InB4P3As2 (Imm2)

This crystal was derived from InAl4P3As2 (Imm2; itself made from AlP by substitution) by replacing Al by B.

Method
We optimised the atoms and lattice with plane-wave HSE06 in our DFT code, keeping the symmetry. For comparison we relaxed it with r2SCAN (our DFT code), the machine-learned potential PET-OMAD-S and r2SCAN+D4 (our DFT code).

Computing times, on virtual CPUs of a shared AMD EPYC server
Method | k-points | One run
HSE06 (our DFT code) | 7×7×7 | 58 s on 6 CPUs
r2SCAN (our DFT code) | 7×7×7 | 81 s on 1 CPU
r2SCAN+D4 (our DFT code) | 7×7×7 | 42 s on 1 CPU
rMGGAC (VASP) | 7×7×7 | not given
PET-OMAD-S | n/a | under 1 s on 1 CPU
One run is the wall time to compute the 10-atom cell from scratch, at fixed geometry with those k-points, plus any analysis of its bands, orbitals and charges, which differs between methods.

The formation energy's elemental references include orthorhombic P.

Structure
The crystal is orthorhombic (Imm2). Its primitive cell in extended XYZ format, in Å:
10
Lattice="0 -3.4071 0 0 0 4.9514 -8.6727 1.7035 2.4757" pbc="T T T"
B -6.839 0 5.006
B -5.132 -1.704 2.377
B -3.541 0 4.852
B -1.834 -1.704 2.531
P -6.63 -1.704 6.076
P -2.043 0 3.6
P 0 -1.704 1.741
As -5.236 0 3.61
As -3.437 -1.704 1.135
In 0 0 0.018

Properties
Band gap (eV): HSE06 gives 0.65, r2SCAN gives 0.28, r2SCAN+D4 gives 0.24
Formation energy (eV/atom): HSE06 gives −0.113, r2SCAN gives −0.119, PET-OMAD-S gives −0.071, r2SCAN+D4 gives −0.132
Volume per atom (Å³): HSE06 gives 14.63, r2SCAN gives 14.76, PET-OMAD-S gives 14.53, r2SCAN+D4 gives 14.61
Bulk modulus (GPa): PET-OMAD-S gives 124

In HSE06 the gap is indirect.

Stability
At 0 K, PET-OMAD-S finds no imaginary vibration in a supercell of 80 atoms.